Relaxed structures from a DFT study of interstitial Si in BaTiO3 (P4mm)

They can include metastable forms and reference structures, such as a clean host or a free molecule. Learned potentials proposed many of the starting structures, and made any amorphous part.

A periodic cell (Ba12O36SiTi12, charge +2), relaxed in r2SCAN:
61
Lattice="-3.972 -7.944 -4.1134 3.972 -7.944 4.1134 -7.944 3.972 4.1134" pbc="T T T"
Ti -6.031 -5.895 -2.197
O -5.907 -7.969 -2.064
O -7.893 -5.957 -2.062
O -1.923 -8.064 -1.958
O -3.799 -5.984 -2.001
O -1.96 -4.181 -1.989
Ti -1.635 -6.304 -1.671
Ba -7.925 -3.968 -0.084
Ba -4.019 -7.958 0.008
O -5.872 -5.957 0.026
Ba -3.952 -3.989 0.018
O -1.938 -13.862 0.072
O -5.95 -9.93 0.09
O -1.878 -6.092 0.13
O -5.93 -2.017 0.124
O -1.96 -2.033 0.063
O -2.153 -9.787 0.199
Si 0.969 -12.905 1.064
Ti -10.026 -5.97 1.814
O -7.86 -5.824 1.845
Ti -6.019 -9.9 1.914
Ti -5.965 -5.95 1.877
Ti -1.968 -1.958 1.906
Ti -2.066 -9.896 2.025
Ti -5.839 -2.025 1.966
O 0.019 -1.984 2.036
O -5.966 -11.924 2.081
O -1.948 -11.93 2.078
O 0.044 -9.986 2.087
O -7.929 -9.901 2.108
O -5.966 -7.938 2.089
O -3.891 -5.993 2.077
Ti -1.997 -5.97 2.146
O 0.052 -6.03 2.115
O -5.846 -3.996 2.097
O -1.932 -4.013 2.083
O -3.911 -2.002 2.082
O -5.923 -0.015 2.087
O -3.994 -9.926 2.168
O -1.944 -7.968 2.196
O -7.811 -2.112 2.2
Ba -8.415 -7.467 3.607
Ba -3.943 0.001 3.998
Ba -3.971 -7.962 4.093
Ba 0.021 -7.947 4.098
Ba -3.956 -3.991 4.081
Ba -0.049 -3.962 4.099
Ba -7.943 -0.015 4.079
O -5.973 2.005 4.089
O -5.958 -6.022 4.225
O -1.968 -5.962 4.166
Ba -7.829 -4.061 4.219
O -5.903 -2.059 4.188
O -5.927 -9.973 4.419
Ti -5.983 -1.967 6.033
O -6.101 -0.051 5.966
Ti -2.058 -5.97 6.096
Ti -6.011 -5.922 6.065
O -3.944 -6.025 6.18
O -5.921 -4.048 6.194
Ba -4.002 -3.955 8.149

A periodic cell (Ba12O36SiTi12, charge +4), relaxed in r2SCAN:
61
Lattice="-3.972 -7.944 -4.1134 3.972 -7.944 4.1134 -7.944 3.972 4.1134" pbc="T T T"
Ti -6.061 -5.868 -2.192
O -2.044 -11.874 -2.035
O -3.963 -9.616 -1.995
O -5.639 -7.946 -1.985
Si -3.966 -7.946 -1.998
O -2.295 -7.946 -1.975
O -3.97 -6.277 -1.974
O -7.903 -6.022 -2.027
O -2.056 -4.017 -2.03
Ba -7.953 -3.978 -0.052
Ba -3.971 -11.866 -0.015
Ba -7.904 -7.95 -0.03
Ba -0.038 -7.938 -0.023
Ba -3.976 -4.023 -0.019
O -1.965 -13.914 0.111
O -5.914 -9.888 0.118
O -9.941 -5.94 0.097
O -5.938 -2.014 0.125
O -1.961 -1.978 0.105
O -1.997 -9.918 0.174
O -5.943 -5.971 0.165
O -1.994 -5.967 0.166
Ba -3.958 -7.925 0.588
Ti -5.971 -9.937 1.95
Ti -9.831 -6.059 1.91
Ti -2.079 -2.083 1.926
Ti -5.96 -1.988 1.944
Ti -9.84 -1.893 1.923
O -5.931 -11.932 2.048
Ti -1.944 -9.941 2.002
Ti -1.913 -5.954 2.003
Ti -5.954 -5.9 2
O -1.922 -11.966 2.117
O 0.012 -9.96 2.117
O -7.991 -5.893 2.1
O 0.02 -5.932 2.096
O -5.954 -3.95 2.125
O -1.906 -3.924 2.107
O -7.984 -2.035 2.082
O -3.931 -1.944 2.087
O -5.958 -0.01 2.079
O -3.955 -9.962 2.171
O -5.984 -7.941 2.167
O -1.936 -7.942 2.181
O -3.961 -5.913 2.177
Ba -7.956 -7.963 4.048
Ba -7.946 0.017 4.044
Ba 0.02 -7.952 4.059
Ba -3.966 -7.935 4.117
Ba -3.971 -3.968 4.057
O -5.999 -9.972 4.233
O -6.01 -5.968 4.196
O -1.939 -5.952 4.193
O -5.979 -1.952 4.176
Ti -6.023 -5.958 6.003
Ti -2 -6.001 6.011
Ti -5.995 -1.987 5.988
O -3.978 -6.002 6.129
O -5.998 -3.971 6.125
O -3.993 -1.962 6.148
Ba -3.994 -3.991 7.71

A periodic cell (Ba12O36SiTi12, charge +3, atomic moments summing to 0.7 μB), relaxed in r2SCAN:
61
Lattice="-3.972 -7.944 -4.1134 3.972 -7.944 4.1134 -7.944 3.972 4.1134" pbc="T T T"
Ti -6.053 -5.895 -2.192
O -5.917 -7.968 -2.066
O -1.916 -8.067 -1.975
O -3.82 -5.997 -1.941
O -1.959 -4.158 -1.94
Ti -1.601 -6.343 -1.63
Ba -7.93 -3.961 -0.087
Ba -4.008 -7.973 0.016
O -5.896 -5.953 0.031
O -1.921 -13.848 0.079
O -5.95 -9.931 0.069
O -1.859 -6.109 0.139
Ba -3.957 -3.975 0.052
O -5.929 -2.02 0.119
O -1.963 -2.018 0.062
O -2.092 -9.852 0.153
Si 0.976 -12.923 1.204
Ti -10.05 -5.98 1.771
Ti -6.015 -9.899 1.886
O -7.896 -5.861 1.88
Ti -5.966 -5.941 1.864
Ti -5.838 -2.003 1.949
Ti -1.978 -1.941 1.904
O -3.933 -13.894 2.046
Ti -2.052 -9.905 1.992
O 0.02 -1.968 2.014
O -1.932 -11.937 2.08
O 0.055 -9.996 2.081
O -7.933 -9.89 2.094
O -3.985 -9.934 2.138
O -5.967 -7.943 2.078
O -3.9 -5.997 2.067
O 0.064 -6.007 2.117
O -5.865 -4.004 2.102
O -1.934 -4.021 2.076
O -3.918 -2.004 2.079
O -5.927 -0.015 2.082
O -1.94 -7.982 2.173
Ti -2.004 -5.961 2.155
O -7.811 -2.111 2.184
Ba -8.316 -7.54 3.607
Ba -3.944 0.004 3.994
Ba -3.97 -7.967 4.079
Ba 0.01 -7.943 4.086
Ba -3.961 -3.985 4.07
Ba -0.04 -3.955 4.084
Ba -7.951 -0.022 4.086
O -5.99 2.016 4.08
O -5.956 -6.041 4.247
O -1.977 -5.965 4.154
Ba -7.822 -4.092 4.223
O -5.921 -2.032 4.202
O -5.999 -9.9 4.4
Ti -5.987 -1.991 6.031
O -6.066 0.011 6.008
Ti -2.067 -5.956 6.071
Ti -5.998 -5.911 6.087
O -3.946 -6.018 6.18
O -5.922 -4.024 6.189
O -2.002 -3.978 6.188
Ba -4.01 -3.941 8.144

A periodic cell (Ba26O78SiTi26, charge +4), relaxed in r2SCAN:
131
Lattice="11.9159 3.972 0 0 11.9159 -4.1134 3.972 0 12.3402" pbc="T T T"
Ti 2.096 9.829 -2.163
Ti 6.027 9.946 -2.153
Ti 9.971 9.877 -2.163
Ti 9.829 13.794 -2.176
O 1.925 7.997 -1.998
O 5.94 7.98 -1.999
O 11.913 9.942 -1.998
O 3.924 10.011 -2.001
O 7.943 9.97 -2.006
O 1.674 11.914 -1.956
O 5.974 11.945 -1.994
O 9.992 11.971 -2.002
O 7.978 13.961 -2.014
O 11.908 14.209 -1.968
Ba 3.983 3.991 -0.066
Ba 7.929 3.977 -0.072
Ba 11.917 7.942 -0.058
Ba 7.918 7.956 -0.051
Ba 3.981 7.946 -0.019
Ba 3.969 11.914 0.02
Ba 7.932 11.912 -0.01
Ba 11.914 11.944 0.004
O 1.971 1.965 0.135
O 5.953 1.982 0.123
O 5.959 5.95 0.11
O 9.951 5.937 0.106
O 1.978 5.955 0.123
O 5.954 9.928 0.113
O 9.935 9.931 0.114
O 1.968 9.944 0.159
O 9.941 13.92 0.158
Ti 5.956 1.985 1.95
Ti 5.879 5.95 1.947
Ti 9.817 6.057 1.934
Ti 9.922 9.976 1.946
Ti 2.088 2.093 1.952
Ti 1.937 6.008 1.953
Ti 2.029 9.908 2.011
Ti 5.973 9.921 1.954
Ti 9.883 13.891 2.008
O 3.939 1.925 2.109
O 1.925 3.92 2.114
O 5.941 3.943 2.107
O 10.235 3.974 2.146
Si 11.913 3.972 2.133
O 11.916 5.651 2.143
O 3.976 5.918 2.096
O 7.993 5.877 2.097
O 1.994 7.909 2.114
O 5.977 7.904 2.095
O 9.993 7.89 2.102
O 3.978 9.893 2.112
O 7.961 9.89 2.091
O 11.921 9.918 2.103
O 5.958 11.898 2.093
O 9.92 11.882 2.113
O 7.94 13.88 2.113
O 11.912 13.864 2.178
O 13.929 15.872 2.187
Ba 3.983 11.906 4.033
Ba 3.985 3.976 4.102
Ba 7.955 3.977 4.121
Ba 3.986 7.92 4.082
Ba 7.943 7.931 4.079
Ba 11.909 7.93 4.128
Ba 7.937 11.897 4.08
Ba 11.898 11.901 4.09
O 5.963 1.987 4.227
O 5.97 5.948 4.218
O 5.98 9.901 4.18
O 9.928 9.911 4.223
O 13.903 9.912 4.221
O 9.909 13.881 4.23
O 13.898 13.86 4.196
O 1.972 1.971 4.27
O 9.947 5.942 4.275
Ba 11.917 3.983 4.721
Ti 5.992 9.865 6.007
Ti 13.87 13.842 6.016
Ti 5.967 1.984 6.064
Ti 5.951 5.937 6.052
Ti 9.884 6.024 6.124
Ti 13.946 6.016 6.122
O 3.973 9.905 6.144
Ti 9.93 9.942 6.053
Ti 13.899 9.924 6.052
O 5.981 11.934 6.139
Ti 9.914 13.895 6.056
O 3.981 1.997 6.227
O 5.973 3.977 6.206
O 3.979 5.967 6.21
O 7.939 5.972 6.233
O 5.968 7.95 6.201
O 9.915 7.954 6.235
O 13.917 7.955 6.229
O 7.939 9.926 6.203
O 11.915 9.922 6.21
O 9.918 11.916 6.219
O 13.893 11.915 6.21
O 11.916 13.895 6.207
O 9.903 3.957 6.302
O 11.915 5.987 6.302
Ba 3.975 11.908 7.713
Ba 3.989 3.984 8.187
Ba 7.948 3.986 8.199
Ba 3.98 7.936 8.158
Ba 7.951 7.949 8.189
Ba 11.904 7.963 8.198
Ba 7.946 11.906 8.158
Ba 11.9 11.893 8.16
O 5.978 2.006 8.297
Ba 11.901 3.975 8.277
O 13.904 5.997 8.314
O 13.918 13.919 8.345
O 5.955 5.979 8.351
O 9.908 5.987 8.354
O 9.92 9.948 8.357
O 13.909 9.947 8.353
O 5.936 9.954 8.351
Ti 5.987 1.985 10.113
Ti 13.869 5.969 10.134
Ti 5.96 5.908 10.175
Ti 9.911 5.975 10.184
O 3.981 2.022 10.267
O 7.939 2.003 10.328
O 5.964 3.996 10.32
O 9.93 3.986 10.328
O 13.88 3.987 10.255
O 7.93 5.997 10.34
O 11.92 5.99 10.318
O 13.897 7.971 10.328

A periodic cell (Ba12O36SiTi12, charge +4), relaxed in HSE06:
61
Lattice="-3.972 -7.944 -4.1134 3.972 -7.944 4.1134 -7.944 3.972 4.1134" pbc="T T T"
Ti -6.066 -5.861 -2.219
O -2.044 -11.867 -2.037
O -3.962 -9.62 -1.992
O -5.642 -7.945 -1.984
Si -3.965 -7.946 -1.993
O -2.289 -7.945 -1.974
O -3.967 -6.272 -1.966
O -7.89 -6.026 -2.026
O -2.055 -4.026 -2.034
Ba -7.95 -3.975 -0.077
Ba -3.979 -11.861 -0.02
Ba -0.041 -7.934 -0.032
Ba -3.977 -4.028 -0.028
O -1.969 -13.907 0.122
O -9.931 -5.952 0.107
O -1.968 -1.987 0.122
O -5.917 -9.893 0.153
O -1.993 -9.921 0.205
O -5.947 -5.963 0.203
O -1.99 -5.962 0.205
O -5.935 -2.018 0.151
Ba -3.96 -7.92 0.597
Ti -5.978 -9.94 1.936
Ti -9.825 -6.064 1.883
Ti -2.085 -2.091 1.902
Ti -5.959 -1.988 1.921
Ti -9.834 -1.886 1.894
Ti -1.944 -9.946 1.98
Ti -1.9 -5.951 1.99
Ti -5.954 -5.886 1.987
O -1.919 -11.97 2.118
O -5.937 -11.934 2.061
O 0.014 -9.955 2.122
O -8 -5.89 2.105
O 0.02 -5.934 2.104
O -5.953 -3.947 2.136
O -1.905 -3.916 2.115
O -7.987 -2.036 2.08
O -3.923 -1.94 2.092
O -5.959 -0.015 2.079
O -3.946 -9.951 2.167
O -5.977 -7.944 2.163
O -1.945 -7.939 2.177
O -3.971 -5.921 2.178
Ba -7.956 -7.96 4.022
Ba 0.009 -7.951 4.044
Ba -3.973 -3.973 4.037
Ba -7.949 0.011 4.024
Ba -3.962 -7.927 4.112
Ba -3.923 -0.012 4.073
O -5.992 -9.964 4.242
O -6.018 -5.968 4.225
O -1.938 -5.953 4.218
O -5.982 -1.951 4.209
Ti -6.04 -5.954 5.991
Ti -2.008 -6.01 5.993
Ti -5.998 -1.989 5.978
O -3.968 -5.996 6.136
O -5.991 -3.974 6.131
O -3.993 -1.973 6.158
Ba -3.994 -3.996 7.699

A periodic cell (Ba12O36SiTi12, charge +3, net moment 1 μB), relaxed in HSE06:
61
Lattice="-3.972 -7.944 -4.1134 3.972 -7.944 4.1134 -7.944 3.972 4.1134" pbc="T T T"
Ti -6.056 -5.859 -2.201
O -3.957 -9.62 -1.977
O -5.639 -7.952 -1.992
Si -3.966 -7.949 -1.984
O -2.293 -7.945 -1.973
O -7.878 -5.993 -2.019
O -2.068 -4.011 -2.032
O -3.974 -6.277 -1.949
Ba -7.945 -3.958 -0.061
Ba -3.972 -11.857 -0.012
Ba -7.88 -7.953 -0.044
Ba -0.053 -7.947 -0.035
Ba -3.985 -4.016 -0.018
O -1.964 -13.905 0.131
O -5.912 -9.896 0.148
O -9.942 -5.941 0.103
O -5.929 -2.02 0.09
O -1.951 -1.987 0.108
O -1.992 -9.922 0.223
O -5.943 -5.983 0.188
O -1.995 -5.962 0.207
Ba -3.959 -7.923 0.606
Ti -5.966 -9.937 1.946
Ti -9.835 -6.067 1.881
Ti -2.071 -2.086 1.904
Ti -5.955 -1.988 1.942
Ti -9.851 -1.89 1.894
Ti -1.931 -9.936 2.026
Ti -5.95 -5.867 1.99
Ti -1.908 -5.941 2
O -1.901 -11.978 2.121
O -5.948 -11.904 2.069
O 0.022 -9.944 2.121
O -8.021 -5.919 2.101
O 0.021 -5.944 2.098
O -5.963 -4.042 2.137
O -1.892 -3.927 2.109
O 1.909 -3.925 2.062
O -8.054 -2.04 2.085
O -3.863 -1.937 2.092
O -5.955 0.086 2.078
O -3.947 -9.953 2.167
O -5.973 -7.984 2.169
O -1.939 -7.941 2.179
O -3.95 -5.942 2.188
Ba -7.96 -7.96 4.019
Ba -3.961 -3.979 4.03
Ba -7.953 0.016 4.015
Ba 0.014 -7.954 4.059
Ba -3.953 -7.943 4.12
O -6.017 -9.965 4.233
O -6.022 -5.98 4.213
O -1.932 -5.935 4.208
O -5.99 -1.952 4.175
Ti -6.02 -5.964 5.988
Ti -1.995 -6.026 6.002
Ti -6 -1.995 5.962
O -3.998 -5.973 6.125
O -5.998 -3.961 6.117
O -4.025 -1.972 6.141
Ba -3.999 -3.986 7.697

A periodic cell (Ba12O36SiTi12, charge +2), relaxed in HSE06:
61
Lattice="-3.972 -7.944 -4.1134 3.972 -7.944 4.1134 -7.944 3.972 4.1134" pbc="T T T"
Ti -6.032 -5.859 -2.218
O -7.865 -5.957 -2.06
O -3.784 -6.008 -1.967
O -1.944 -4.203 -1.953
O -1.891 -8.099 -1.915
Ti -1.623 -6.331 -1.68
Ba -7.942 -3.982 -0.098
Ba -4.012 -7.967 -0.008
O -5.846 -5.964 0.034
Ba -3.953 -3.99 -0.001
O -1.94 -13.847 0.093
O -5.95 -9.924 0.108
Ba 0.123 -8.031 0.129
O -1.861 -6.116 0.13
O -1.957 -2.035 0.08
O -5.942 -2.021 0.152
O -2.175 -9.797 0.258
Si 0.964 -12.909 1.079
Ti -10.069 -5.966 1.758
Ti -5.983 -5.943 1.832
O -7.829 -5.85 1.81
Ti -6.04 -9.88 1.892
Ti -5.843 -2.03 1.943
Ti -1.985 -1.936 1.872
Ti -2.101 -9.879 2.034
O 0.029 -1.982 2.014
O -1.94 -0.054 2.039
O -1.963 -11.925 2.102
O 0.061 -9.97 2.107
O -7.921 -9.895 2.11
O -5.948 -7.937 2.068
O -3.861 -5.997 2.071
Ti -2.019 -5.966 2.108
O 0.083 -6.028 2.115
O -5.827 -4.005 2.083
O -1.927 -4.035 2.077
O -3.916 -2.006 2.077
O -5.923 -0.02 2.088
O -3.999 -9.922 2.2
O -1.948 -7.97 2.224
O -7.809 -2.143 2.245
Ba -8.427 -7.405 3.595
Ba -3.956 0.01 3.969
Ba -3.996 -7.952 4.083
Ba 0.009 -7.926 4.081
Ba -3.965 -3.988 4.065
Ba -0.072 -3.962 4.084
Ba -7.937 -0.029 4.067
O -5.998 2.027 4.101
O -1.971 -5.96 4.181
O -5.896 -2.068 4.218
O -5.956 -6.009 4.258
O -5.89 -10.015 4.505
Ti -5.991 -1.955 6.008
O -6.078 -0.028 5.962
Ti -2.089 -5.959 6.052
Ti -6.029 -5.913 6.055
O -3.926 -6.028 6.177
O -5.912 -4.053 6.206
O -1.995 -3.989 6.182
Ba -4.005 -3.923 8.122

A periodic cell (Ba12O36SiTi12, charge +3, net moment 1 μB), relaxed in HSE06:
61
Lattice="-3.972 -7.944 -4.1134 3.972 -7.944 4.1134 -7.944 3.972 4.1134" pbc="T T T"
Ti -6.062 -5.848 -2.195
O -3.939 -9.911 -2.095
O -5.911 -7.971 -2.05
O -3.859 -5.945 -1.784
O -1.975 -4.079 -1.769
Ba -7.931 -3.958 -0.099
O -5.924 -9.953 0.007
Ba -3.97 -7.971 0.006
O -5.923 -5.955 0.039
O -1.892 -13.851 0.108
O -2.011 -9.938 0.131
O -1.818 -6.156 0.118
Ba -3.998 -3.908 0.132
O -1.952 -1.97 0.102
O -5.946 -2.026 0.162
Si 0.852 -12.753 1.448
Ti -5.998 -9.878 1.779
Ti -10.055 -5.992 1.764
Ti -5.975 -5.899 1.818
Ti -2.038 -9.913 1.934
O -7.897 -5.893 1.902
Ti -5.858 -1.917 1.947
Ti -1.98 -1.861 1.904
O -3.924 -13.904 2.041
O -7.884 -9.939 2.016
O -5.938 -8.004 2.006
O -3.888 -6.031 2.043
O -1.959 -11.951 2.12
O -3.979 -9.972 2.107
O 0.077 -9.969 2.129
O -1.947 -8.05 2.146
O 0.092 -6.027 2.111
Ti -2.027 -5.938 2.1
O -9.861 -4.084 2.113
O -5.867 -4.076 2.109
O -1.937 -4.098 2.051
O -3.921 -2.002 2.092
O -5.937 -0.069 2.083
O -7.83 -2.134 2.163
Ti -9.554 -2.372 2.44
Ba -8.159 -7.731 3.448
Ba -3.986 -3.991 4.046
Ba 0.004 -3.97 4.033
Ba -3.974 0.028 3.96
Ba -3.988 -7.972 4.055
Ba -0.005 -7.922 4.063
O -1.984 -5.979 4.146
Ba -7.937 -0.008 4.101
O -5.988 2.025 4.099
Ba -7.825 -4.161 4.184
O -5.945 -2.05 4.2
O -5.951 -6.081 4.307
O -6.148 -9.712 4.577
Ti -2.086 -5.878 6.035
Ti -6.024 -2.042 5.982
O -6.045 0.024 6.014
Ti -6.014 -5.91 6.102
O -3.914 -6.009 6.188
O -5.908 -4.01 6.192
O -1.986 -4.009 6.17
Ba -3.986 -3.891 8.148

A periodic cell (Ba12O36SiTi12, charge +4), relaxed in DD-RSH-CAM:
61
Lattice="-3.972 -7.944 -4.1134 3.972 -7.944 4.1134 -7.944 3.972 4.1134" pbc="T T T"
Ti -6.064 -5.863 -2.225
O -2.041 -11.862 -2.046
O -3.961 -9.609 -1.995
O -5.63 -7.945 -1.987
Si -3.963 -7.946 -1.987
O -2.298 -7.945 -1.98
O -3.964 -6.281 -1.971
O -7.882 -6.022 -2.032
O -2.052 -4.032 -2.042
Ba -7.948 -3.975 -0.08
Ba -3.979 -11.858 -0.018
Ba -0.048 -7.932 -0.033
Ba -3.974 -4.032 -0.027
O -1.97 -13.903 0.128
O -9.927 -5.955 0.11
O -1.97 -1.993 0.131
O -5.917 -9.894 0.164
O -1.991 -9.922 0.219
O -5.946 -5.958 0.217
O -1.988 -5.96 0.225
O -5.933 -2.021 0.156
Ba -3.961 -7.915 0.598
Ti -5.978 -9.937 1.938
Ti -9.826 -6.062 1.875
Ti -2.084 -2.091 1.902
Ti -5.957 -1.988 1.919
Ti -9.836 -1.888 1.882
Ti -1.948 -9.946 1.981
Ti -5.952 -5.881 1.99
Ti -1.896 -5.949 1.999
O -1.919 -11.976 2.117
O -5.94 -11.934 2.062
O 0.016 -9.956 2.119
O -8.009 -5.891 2.104
O 0.02 -5.935 2.102
O -5.955 -3.945 2.137
O -1.906 -3.91 2.118
O -7.993 -2.031 2.073
O -3.919 -1.946 2.092
O -5.959 -0.014 2.072
O -3.942 -9.95 2.163
O -5.976 -7.949 2.162
O -1.945 -7.937 2.178
O -3.98 -5.921 2.182
Ba -7.956 -7.96 4.016
Ba 0.01 -7.952 4.045
Ba -3.975 -3.974 4.045
Ba -7.945 0.012 4.017
Ba -3.963 -7.927 4.105
Ba -3.919 -0.011 4.07
O -5.989 -9.964 4.242
O -6.025 -5.969 4.225
O -1.938 -5.954 4.221
O -5.986 -1.952 4.215
Ti -6.049 -5.954 5.985
Ti -2.009 -6.011 5.992
Ti -5.999 -1.987 5.976
O -3.962 -5.996 6.133
O -5.993 -3.977 6.129
O -3.995 -1.977 6.158
Ba -3.997 -4 7.697

A periodic cell (Ba12O36SiTi12, charge +3, net moment 1 μB), relaxed in DD-RSH-CAM:
61
Lattice="-3.972 -7.944 -4.1134 3.972 -7.944 4.1134 -7.944 3.972 4.1134" pbc="T T T"
Ti -6.065 -5.842 -2.182
O -3.931 -9.908 -2.104
O -5.91 -7.97 -2.052
O -3.869 -5.921 -1.76
O -1.993 -4.048 -1.734
Ba -7.933 -3.951 -0.112
Ba -3.963 -7.973 0.005
O -9.954 -5.913 -0.016
O -5.931 -5.95 0.035
O -1.891 -13.845 0.131
O -1.997 -9.953 0.145
O -1.817 -6.162 0.112
O -1.952 -1.957 0.11
Ba -3.998 -3.902 0.155
O -5.954 -2.029 0.175
Si 0.844 -12.725 1.497
Ti -5.984 -9.895 1.739
Ti -10.045 -5.996 1.752
Ti -5.971 -5.909 1.802
Ti -2.031 -9.921 1.926
O -7.889 -5.905 1.896
Ti -5.867 -1.912 1.949
Ti -1.971 -1.845 1.907
O -3.923 -13.9 2.038
Ti 1.926 -9.878 2.011
O -5.931 -8.013 1.987
O -3.888 -6.036 2.038
O -1.94 -4.122 2.042
O -1.972 -11.944 2.131
O -3.992 -9.969 2.091
O -1.958 -8.054 2.145
Ti -2.025 -5.953 2.079
O 0.103 -6.027 2.105
O -9.854 -4.088 2.115
O -5.873 -4.09 2.099
O -3.924 -1.997 2.088
O -5.942 -0.065 2.087
O 0.07 -9.952 2.151
O -7.835 -2.132 2.172
Ti -9.551 -2.381 2.434
Ba -8.127 -7.767 3.423
Ba -3.992 -7.978 4.047
Ba -3.988 -4.002 4.038
Ba 0.005 -3.973 4.018
Ba -3.972 0.028 3.955
Ba -0.019 -7.917 4.062
O -1.993 -5.983 4.148
O -1.946 -2.015 4.091
Ba -7.942 -0.004 4.106
Ba -7.829 -4.172 4.177
O -5.943 -2.052 4.192
O -5.955 -6.087 4.346
O -6.152 -9.694 4.653
Ti -2.089 -5.879 6.026
Ti -6.023 -2.057 5.965
O -6.037 0.032 6.01
O -3.901 -2.004 6.112
O -3.912 -6 6.19
O -5.914 -4.001 6.193
O -1.983 -4.003 6.151
Ba -3.983 -3.881 8.134

A periodic cell (Ba12O36SiTi12, charge +2), relaxed in DD-RSH-CAM:
61
Lattice="-3.972 -7.944 -4.1134 3.972 -7.944 4.1134 -7.944 3.972 4.1134" pbc="T T T"
Ti -6.04 -5.853 -2.207
O -7.867 -5.954 -2.059
O -3.778 -6.003 -1.961
O -1.876 -8.125 -1.903
O -1.953 -4.213 -1.944
Ba -7.947 -3.973 -0.106
Ba -4.014 -7.966 -0.018
O -5.845 -5.961 0.021
Ba -3.949 -3.985 -0.002
O -1.938 -13.838 0.112
O -5.946 -9.929 0.096
Ba 0.131 -8.048 0.145
O -1.855 -6.131 0.133
O -1.955 -2.028 0.083
O -5.954 -2.017 0.155
O -2.178 -9.805 0.295
Si 0.965 -12.909 1.093
Ti -10.077 -5.976 1.73
O -7.814 -5.868 1.794
Ti -5.98 -5.946 1.808
Ti -6.031 -9.878 1.864
Ti -5.846 -2.033 1.938
Ti -1.99 -1.937 1.869
O -5.945 -7.939 2.049
O 0.035 -1.984 2.002
O -1.943 -0.065 2.033
O -1.97 -11.926 2.111
O 0.067 -9.961 2.124
O -7.91 -9.892 2.096
Ti -2.108 -9.879 2.052
O -3.86 -5.996 2.064
Ti -2.021 -5.973 2.088
O 0.094 -6.021 2.108
O -5.83 -4.009 2.071
O -1.929 -4.038 2.073
O -3.918 -2.008 2.067
O -5.93 -0.019 2.085
O -4.009 -9.915 2.205
O -1.955 -7.964 2.233
O -7.8 -2.155 2.26
Ti -9.558 -2.379 2.427
Ba -8.424 -7.39 3.606
Ba -3.952 0.008 3.96
Ba -4.015 -7.944 4.088
Ba 0.007 -7.918 4.087
Ba -3.972 -3.994 4.056
Ba -0.068 -3.968 4.079
Ba -7.95 -0.029 4.062
O -6 2.034 4.085
O -1.977 -5.957 4.176
O -5.896 -2.064 4.223
O -5.958 -6.008 4.29
O -5.888 -10.024 4.558
Ti -2.094 -5.957 6.035
Ti -5.982 -1.953 6.006
O -6.064 -0.021 5.959
Ti -6.025 -5.897 6.077
O -3.926 -6.018 6.181
O -5.909 -4.039 6.215
O -2 -3.983 6.172
Ba -4.013 -3.907 8.119

A periodic cell (Ba12O36SiTi12, charge +3, net moment 1 μB), relaxed in DD-RSH-CAM:
61
Lattice="-3.972 -7.944 -4.1134 3.972 -7.944 4.1134 -7.944 3.972 4.1134" pbc="T T T"
Ti -6.055 -5.856 -2.201
O -3.952 -9.612 -1.977
O -5.627 -7.953 -1.998
Si -3.965 -7.948 -1.985
O -2.303 -7.946 -1.984
O -7.873 -5.987 -2.021
O -2.07 -4.015 -2.04
O -3.973 -6.286 -1.948
Ba -7.941 -3.953 -0.061
Ba -3.967 -11.852 -0.003
Ba -7.878 -7.958 -0.049
Ba -0.064 -7.952 -0.042
Ba -3.984 -4.02 -0.011
O -1.965 -13.904 0.145
O -9.941 -5.938 0.11
O -5.924 -2.022 0.07
O -1.943 -1.99 0.114
O -5.907 -9.897 0.161
O -1.991 -9.923 0.25
O -5.942 -5.992 0.196
O -1.996 -5.961 0.23
Ba -3.95 -7.928 0.607
Ti -5.966 -9.935 1.947
Ti -9.838 -6.069 1.871
Ti -2.062 -2.089 1.901
Ti -5.956 -1.987 1.944
Ti -9.86 -1.889 1.883
Ti -1.933 -9.936 2.049
Ti -5.949 -5.877 1.99
Ti -1.898 -5.942 2.01
O -1.899 -11.982 2.128
O -5.951 -11.902 2.076
O 0.026 -9.944 2.122
O -8.027 -5.926 2.097
O 0.03 -5.942 2.091
O -5.966 -4.063 2.135
O -1.886 -3.924 2.11
O 1.909 -3.924 2.052
O -8.076 -2.044 2.079
O -3.842 -1.934 2.089
O -5.953 0.109 2.072
O -3.953 -9.948 2.173
O -5.971 -7.992 2.169
O -1.939 -7.936 2.184
O -3.954 -5.948 2.189
Ba -7.971 -7.959 4.012
Ba -3.963 -3.978 4.03
Ba -7.954 0.014 4
Ba 0.012 -7.953 4.059
Ba -3.949 -7.94 4.122
O -6.024 -9.962 4.233
O -6.028 -5.987 4.218
O -1.929 -5.925 4.206
O -5.994 -1.953 4.172
Ti -6.032 -5.963 5.981
Ti -1.998 -6.013 5.994
Ti -5.999 -1.994 5.952
O -3.995 -5.965 6.122
O -5.998 -3.96 6.111
O -4.029 -1.976 6.139
Ba -4.004 -3.982 7.693
